Relaxed structures: Sn2Si4C3Ge3

One point defect at a time was put into Sn2Si4C3Ge3: Si vacancy (next to 4 C); C-on-Sn antisite; C interstitial. The perfect cell has 24 atoms. Its lattice was held, and the atoms relaxed.

Sn2Si4C3Ge3 (Pmm2), relaxed in PBEsol (VASP):
{"group": "Pmm2", "cell": {"a": 3.62, "b": 11.127, "c": 5.084}, "sites": [["C", "1a", 0, 0, 0.2708], ["C", "2h", 0.5, 0.1381, 0.7024], ["Ge", "1d", 0.5, 0.5, 0.7549], ["Ge", "2g", 0, 0.3218, 0.27], ["Si", "1b", 0, 0.5, 0.0425], ["Si", "1c", 0.5, 0, 0.4721], ["Si", "2h", 0.5, 0.2951, 0.5466], ["Sn", "2g", 0, 0.142, 0.9609]]}

A neutral Si vacancy (next to 4 C) in Sn2Si4C3Ge3 (Pmm2), 24-atom cell, relaxed in PBEsol (VASP) (doubtful: the cell, or its vacuum, may be too small for this result):
{"group": "Amm2", "cell": {"a": 11.127, "b": 7.24, "c": 10.168}, "sites": [["C", "4c", 0.139, 0, 0.385], ["C", "4c", 0.1783, 0, 0.8866], ["C", "4d", 0, 0.107, 0.6588], ["Ge", "2b", 0.5, 0, 0.362], ["Ge", "2b", 0.5, 0, 0.8807], ["Ge", "8f", 0.3231, 0.2428, 0.6124], ["Si", "2a", 0, 0, 0.493], ["Si", "4c", 0.295, 0, 0.4669], ["Si", "4c", 0.3097, 0, 0.9838], ["Si", "4e", 0.5, 0.238, 0.7282], ["Sn", "8f", 0.146, 0.2349, 0.7706]]}

A neutral C-on-Sn antisite in Sn2Si4C3Ge3 (Pmm2), 24-atom cell, relaxed in PBEsol (VASP):
24
Lattice="-3.6202 0 -5.0841 3.6202 0 -5.0841 0 -11.1269 0" pbc="T T T"
Si 0 -5.804 -9.876
C 0 -10.751 -9.179
Ge 0 -8.07 -8.876
Ge 0 -3.646 -8.862
Si -1.81 -3.262 -7.434
Si 1.81 -3.262 -7.434
Si -1.884 -7.954 -7.321
Si 1.884 -7.954 -7.321
C -1.8 -1.496 -6.664
C 1.8 -1.496 -6.664
C -2.28 -9.572 -6.291
C 2.28 -9.572 -6.291
Ge -1.838 -5.593 -6.346
Ge 1.838 -5.593 -6.346
Sn 0 -9.501 -5.272
Sn 0 -1.502 -5.337
Si 0 -5.535 -4.912
Ge 0 -3.53 -3.775
C 0 -11.078 -3.697
Ge 0 -7.484 -3.708
Si -1.618 -11.001 -2.627
Si 1.618 -11.001 -2.627
C 0 -9.637 -0.194
Sn 0 -1.485 -0.214

A neutral C interstitial in Sn2Si4C3Ge3 (Pmm2), 24-atom cell, relaxed in PBEsol (VASP):
25
Lattice="-3.6202 0 -5.0841 3.6202 0 -5.0841 0 -11.1269 0" pbc="T T T"
Ge -0.129 -3.737 -8.874
C 0.006 -0.073 -8.672
Ge 0.07 -7.6 -8.587
Si 1.81 -2.997 -7.54
Si -1.81 -7.958 -7.293
Si -1.81 -3.395 -7.288
Si 1.81 -7.889 -7.044
C -1.81 -9.689 -6.467
C -1.81 -1.643 -6.501
C 1.81 -1.451 -6.529
C 1.81 -9.634 -6.415
Ge -1.81 -5.683 -6.152
C 1.81 -6.352 -5.917
Sn 0.016 -1.631 -5.204
Sn -0.021 -9.602 -5.122
Si 0.271 -5.82 -4.939
Si 3.349 -5.82 -4.939
Ge 0.129 -3.737 -3.79
C -0.006 -0.073 -3.588
Ge -0.07 -7.6 -3.502
Si -1.81 -11.101 -2.576
Si 1.81 -0.086 -2.563
Ge -1.81 -5.274 -2.547
Sn -0.016 -1.631 -0.12
Sn 0.021 -9.602 -0.038
